Relaxed structures: WTe2

Shear strain was applied to WTe2 between [010] and [100]. The strain is the decrease of the right angle between them, in hundredths of a radian. Only the atoms relaxed in the strained cells.

WTe2 (Pmn21), +0.75% shear strain between [010] and [100], relaxed in PBE+D3(BJ):
{"group": "P2_1", "cell": {"a": 3.484, "b": 13.641, "c": 6.263, "beta": 90.43}, "sites": [["Te", "2a", 0.2481, 0.9014, 0.7924], ["Te", "2a", 0.2493, 0.6135, 0.3539], ["Te", "2a", 0.2514, 0.1613, 0.143], ["Te", "2a", 0.2526, 0.3539, 0.7013], ["W", "2a", 0.2491, 0.9995, 0.3971], ["W", "2a", 0.2503, 0.5157, 0.9584]]}

WTe2 (Pmn21), +1.5% shear strain between [010] and [100], relaxed in PBE+D3(BJ):
{"group": "P2_1", "cell": {"a": 3.484, "b": 13.641, "c": 6.263, "beta": 90.86}, "sites": [["Te", "2a", 0.2463, 0.9014, 0.7924], ["Te", "2a", 0.2486, 0.6135, 0.354], ["Te", "2a", 0.2528, 0.1613, 0.143], ["Te", "2a", 0.2552, 0.3539, 0.7014], ["W", "2a", 0.2481, 0.9995, 0.3971], ["W", "2a", 0.2505, 0.5157, 0.9585]]}

WTe2 (Pmn21), +2.25% shear strain between [010] and [100], relaxed in PBE+D3(BJ):
{"group": "P2_1", "cell": {"a": 3.484, "b": 13.641, "c": 6.263, "beta": 91.29}, "sites": [["Te", "2a", 0.2444, 0.9014, 0.7923], ["Te", "2a", 0.2479, 0.6135, 0.354], ["Te", "2a", 0.2542, 0.1613, 0.143], ["Te", "2a", 0.2578, 0.3539, 0.7015], ["W", "2a", 0.2472, 0.9995, 0.3971], ["W", "2a", 0.2508, 0.5157, 0.9586]]}
